Relaxed structures: In2S3

Sheets with different numbers of (010) layers were taken from layered In2S3, stacked as in the bulk. Each sheet stands free in vacuum, and its atoms and in-plane lattice relaxed.

In2S3 (Cmc21), relaxed in HSE06+D3 (VASP):
{"group": "Cmc2_1", "cell": {"a": 3.937, "b": 19.295, "c": 6.363}, "sites": [["In", "4a", 0, 0.1147, 0.0006], ["In", "4a", 0, 0.3311, 0.9497], ["S", "4a", 0, 0.1054, 0.6239], ["S", "4a", 0, 0.2259, 0.2095], ["S", "4a", 0, 0.4345, 0.6772]]}

In2S3 (Cmc21), relaxed in rVV10 (our DFT code):
{"group": "Cmc2_1", "cell": {"a": 4.024, "b": 18.978, "c": 6.475}, "sites": [["In", "4a", 0, 0.1102, 0.5006], ["In", "4a", 0, 0.3336, 0.548], ["S", "4a", 0, 0.0989, 0.878], ["S", "4a", 0, 0.2254, 0.29], ["S", "4a", 0, 0.4408, 0.8224]]}

In2S3 (Cmc21), relaxed in r2SCAN+D3(BJ) (our DFT code):
{"group": "Cmc2_1", "cell": {"a": 3.947, "b": 18.924, "c": 6.375}, "sites": [["In", "4a", 0, 0.1123, 0.4999], ["In", "4a", 0, 0.3326, 0.5504], ["S", "4a", 0, 0.1021, 0.8767], ["S", "4a", 0, 0.2261, 0.2893], ["S", "4a", 0, 0.4381, 0.8228]]}

In2S3 (Cmc21), relaxed in r2SCAN+D3(BJ)-ATM (our DFT code):
{"group": "Cmc2_1", "cell": {"a": 3.95, "b": 19.012, "c": 6.382}, "sites": [["In", "4a", 0, 0.113, 0.0001], ["In", "4a", 0, 0.3323, 0.9497], ["S", "4a", 0, 0.1026, 0.6235], ["S", "4a", 0, 0.2262, 0.2108], ["S", "4a", 0, 0.4374, 0.6768]]}

A sheet of In2S3 (Cmc21), 1 layer, relaxed in HSE06+D3 (VASP):
10
Lattice="3.9241 0 0 0 6.3756 0 0 0 20.2399" pbc="T T F"
S 1.962 1.108 6.558
S 0 3.983 7.307
In 0 0.001 7.545
In 1.962 2.869 8.537
S 0 1.352 9.671
S 1.962 4.54 10.569
In 0 6.057 11.703
In 1.962 3.189 12.695
S 1.962 0.795 12.932
S 0 4.296 13.682

A sheet of In2S3 (Cmc21), 1 layer, relaxed in rVV10 (our DFT code):
10
Lattice="3.9907 0 0 0 6.4947 0 0 0 20.2399" pbc="T T F"
S 1.995 1.114 6.515
S 0 4.051 7.215
In 0 6.483 7.543
In 1.995 2.939 8.501
S 0 1.396 9.69
S 1.995 4.644 10.55
In 0 6.186 11.739
In 1.995 3.235 12.697
S 1.995 0.804 13.025
S 0 4.361 13.725

A sheet of In2S3 (Cmc21), 1 layer, relaxed in r2SCAN+D3(BJ) (our DFT code):
10
Lattice="3.9264 0 0 0 6.3976 0 0 0 20.2399" pbc="T T F"
S 1.963 1.09 6.581
S 0 3.996 7.284
In 0 6.389 7.598
In 1.963 2.883 8.525
S 0 1.385 9.706
S 1.963 4.584 10.533
In 0 6.082 11.714
In 1.963 3.19 12.642
S 1.963 0.798 12.956
S 0 4.289 13.658

A sheet of In2S3 (Cmc21), 1 layer, relaxed in r2SCAN+D3(BJ)-ATM (our DFT code):
10
Lattice="3.9288 0 0 0 6.4008 0 0 0 20.2399" pbc="T T F"
S 1.964 1.09 6.581
S 0 3.999 7.285
In 0 6.392 7.597
In 1.964 2.884 8.525
S 0 1.386 9.705
S 1.964 4.587 10.534
In 0 6.085 11.715
In 1.964 3.192 12.643
S 1.964 0.798 12.955
S 0 4.291 13.659

A sheet of In2S3 (Cmc21), 2 layers, relaxed in HSE06+D3 (VASP):
20
Lattice="3.9297 0 0 0 6.3702 0 0 0 29.7292" pbc="T T F"
S 1.965 1.109 6.462
S 0 3.978 7.218
In 0 0.003 7.443
In 1.965 2.867 8.447
S 0 1.348 9.572
S 1.965 4.523 10.487
In 0 6.05 11.597
In 1.965 3.188 12.631
S 1.965 0.791 12.824
S 0 4.311 13.588
S 0 1.126 16.141
S 1.965 3.976 16.905
In 1.965 0.003 17.098
In 0 2.865 18.132
S 1.965 1.338 19.242
S 0 4.533 20.157
In 1.965 6.052 21.282
In 0 3.188 22.286
S 0 0.793 22.511
S 1.965 4.295 23.268

A sheet of In2S3 (Cmc21), 2 layers, relaxed in rVV10 (our DFT code):
20
Lattice="4.0071 0 0 0 6.4853 0 0 0 29.7292" pbc="T T F"
S 2.004 1.118 6.509
S 0 4.044 7.223
In 0 6.478 7.525
In 2.004 2.935 8.506
S 0 1.389 9.677
S 2.004 4.61 10.571
In 0 6.173 11.711
In 2.004 3.234 12.752
S 2.004 0.792 12.996
S 0 4.387 13.733
S 0 1.145 15.996
S 2.004 4.035 16.734
In 2.004 6.477 16.977
In 0 2.93 18.018
S 2.004 1.368 19.158
S 0 4.632 20.052
In 2.004 6.178 21.224
In 0 3.235 22.204
S 0 0.801 22.506
S 2.004 4.361 23.22

A sheet of In2S3 (Cmc21), 2 layers, relaxed in r2SCAN+D3(BJ) (our DFT code):
20
Lattice="3.9365 0 0 0 6.3863 0 0 0 29.7292" pbc="T T F"
S 1.968 1.095 6.584
S 0 3.986 7.306
In 0 6.381 7.589
In 1.968 2.876 8.546
S 0 1.374 9.705
S 1.968 4.549 10.571
In 0 6.067 11.703
In 1.968 3.191 12.714
S 1.968 0.79 12.941
S 0 4.317 13.684
S 0 1.124 16.045
S 1.968 3.983 16.788
In 1.968 6.384 17.015
In 0 2.874 18.026
S 1.968 1.356 19.159
S 0 4.567 20.024
In 1.968 6.069 21.183
In 0 3.188 22.14
S 0 0.793 22.423
S 1.968 4.288 23.145

A sheet of In2S3 (Cmc21), 2 layers, relaxed in r2SCAN+D3(BJ)-ATM (our DFT code):
20
Lattice="3.9387 0 0 0 6.3914 0 0 0 29.7292" pbc="T T F"
S 1.969 1.095 6.556
S 0 3.99 7.279
In 0 6.386 7.561
In 1.969 2.878 8.518
S 0 1.374 9.677
S 1.969 4.554 10.544
In 0 6.072 11.679
In 1.969 3.194 12.687
S 1.969 0.792 12.917
S 0 4.318 13.659
S 0 1.122 16.07
S 1.969 3.988 16.812
In 1.969 6.39 17.042
In 0 2.877 18.05
S 1.969 1.358 19.185
S 0 4.57 20.052
In 1.969 6.074 21.212
In 0 3.19 22.168
S 0 0.794 22.45
S 1.969 4.29 23.173
